Relaxed structures: MgZn5Se6

In MgZn5Se6, every Mg atom was replaced by Be or Cd. Each began in the structure of MgZn5Se6, and the atoms and the lattice relaxed within its symmetry.

MgZn5Se6 (P3m1), relaxed in LDA (CP2K):
{"group": "P3m1", "cell": {"a": 3.976, "c": 19.685}, "sites": [["Mg", "1a", 0, 0, 0.1678], ["Se", "1a", 0, 0, 0.2983], ["Se", "1a", 0, 0, 0.6261], ["Se", "1a", 0, 0, 0.954], ["Se", "1c", "2/3", "1/3", 0.1176], ["Se", "1c", "2/3", "1/3", 0.4623], ["Se", "1c", "2/3", "1/3", 0.79], ["Zn", "1a", 0, 0, 0.5028], ["Zn", "1a", 0, 0, 0.8307], ["Zn", "1c", "2/3", "1/3", 0.3392], ["Zn", "1c", "2/3", "1/3", 0.6667], ["Zn", "1c", "2/3", "1/3", 0.9945]]}

CdZn5Se6 (P3m1), relaxed in LDA (CP2K):
{"group": "P3m1", "cell": {"a": 3.986, "c": 19.801}, "sites": [["Cd", "1a", 0, 0, 0.1701], ["Se", "1a", 0, 0, 0.3012], ["Se", "1a", 0, 0, 0.6265], ["Se", "1a", 0, 0, 0.952], ["Se", "1c", "2/3", "1/3", 0.1137], ["Se", "1c", "2/3", "1/3", 0.4638], ["Se", "1c", "2/3", "1/3", 0.7892], ["Zn", "1a", 0, 0, 0.5041], ["Zn", "1a", 0, 0, 0.8295], ["Zn", "1c", "2/3", "1/3", 0.3413], ["Zn", "1c", "2/3", "1/3", 0.6668], ["Zn", "1c", "2/3", "1/3", 0.9918]]}

CdZn5Se6 (P3m1), held on the lattice of MgZn5Se6, relaxed in r2SCAN (our DFT code):
{"group": "P3m1", "cell": {"a": 4.03, "c": 19.898}, "sites": [["Cd", "1a", 0, 0, 0.1698], ["Se", "1a", 0, 0, 0.3015], ["Se", "1a", 0, 0, 0.6267], ["Se", "1a", 0, 0, 0.952], ["Se", "1c", "2/3", "1/3", 0.1137], ["Se", "1c", "2/3", "1/3", 0.4641], ["Se", "1c", "2/3", "1/3", 0.7894], ["Zn", "1a", 0, 0, 0.504], ["Zn", "1a", 0, 0, 0.8293], ["Zn", "1c", "2/3", "1/3", 0.3414], ["Zn", "1c", "2/3", "1/3", 0.6667], ["Zn", "1c", "2/3", "1/3", 0.9915]]}

CdZn5Se6 (P3m1), held on the lattice of MgZn5Se6, relaxed in PBEsol (our DFT code):
{"group": "P3m1", "cell": {"a": 4.007, "c": 19.814}, "sites": [["Cd", "1a", 0, 0, 0.1699], ["Se", "1a", 0, 0, 0.3012], ["Se", "1a", 0, 0, 0.6267], ["Se", "1a", 0, 0, 0.9522], ["Se", "1c", "2/3", "1/3", 0.1139], ["Se", "1c", "2/3", "1/3", 0.4639], ["Se", "1c", "2/3", "1/3", 0.7894], ["Zn", "1a", 0, 0, 0.5039], ["Zn", "1a", 0, 0, 0.8294], ["Zn", "1c", "2/3", "1/3", 0.3411], ["Zn", "1c", "2/3", "1/3", 0.6666], ["Zn", "1c", "2/3", "1/3", 0.9917]]}
